Crystal record: AgRh2Si (P4/mmm)

This crystal was modelled from MgRh2Si (P4/mmm) by replacing Mg by Ag.

The geometry is from r2SCAN (our DFT code, 500 eV cutoff) under symmetry constraints. Values from PBEsol (our DFT code) follow a separate relaxation.

Computing times, on virtual CPUs of a shared AMD EPYC server
Method | k-points | One run
r2SCAN (our DFT code) | 13×13×6 | 44 s on 1 CPU
PBEsol (our DFT code) | 13×13×6 | 23 s on 1 CPU
rSCAN (GPAW) | 13×13×6 | not given
HSE06 (our DFT code) | 11×11×5 | 42 s on 4 CPUs
HSE12s (our DFT code) | 11×11×5 | 42 s on 4 CPUs
One run is the wall time to compute the 4-atom cell from scratch, at fixed geometry with those k-points, plus any analysis of its bands, orbitals and charges, which differs between methods.

The plasma energy is the unscreened one, from the bands' slopes on the Fermi surface, which was sampled on a fine grid of its own, and not on the k-mesh. It is not the plasmon's energy, which is shifted by transitions between bands. Among metals that have been measured, Drude fits to optical data mostly come within 10% of such values for simple and noble metals. They are up to about 40% lower for transition metals and their compounds, and lower still for strongly correlated ones. The mean over directions is a root mean square. The resistivity is only the part that phonons cause in a perfect, ordered crystal, by the Boltzmann equation with harmonic phonons and no thermal expansion. In tests, half of 74 compounds measured 1.1 to 2 times r2SCAN's value, or 1.2 to 2.1 times PBEsol's, in part from their defects. A quarter measured more, carbides often several times as much, and a few about a third less than was computed. The mean over directions is the inverse of the mean conductivity, and is near a polycrystal's value.

data_AgRh2Si
_symmetry_space_group_name_H-M 'P4/mmm'
_symmetry_Int_Tables_number 123
_cell_length_a 2.867
_cell_length_b 2.867
_cell_length_c 6.842
_cell_angle_alpha 90
_cell_angle_beta 90
_cell_angle_gamma 90
loop_
_atom_site_label
_atom_site_fract_x
_atom_site_fract_y
_atom_site_fract_z
Ag1 0 0 0
Si1 0 0 0.5
Rh1 0.5 0.5 0.2983

Formation energy (eV/atom): r2SCAN gives −0.481, PBEsol gives −0.495
Volume per atom (Å³): r2SCAN gives 14.06, PBEsol gives 13.81
Resistivity from phonons at 300 K (mean over directions), in μΩ cm: r2SCAN gives 9.2, PBEsol gives 8.5
Drude plasma energy (mean over directions), in eV: r2SCAN gives 5.58, PBEsol gives 5.55

It has no band gap in r2SCAN, and the states at the Fermi level are mainly Rh d. It has none in HSE06 or HSE12s either. Local-orbital optB88-vdW in the program CP2K has no result, as it failed a test of convergence.

At 0 K, r2SCAN finds no imaginary vibration in a supercell of 128 atoms.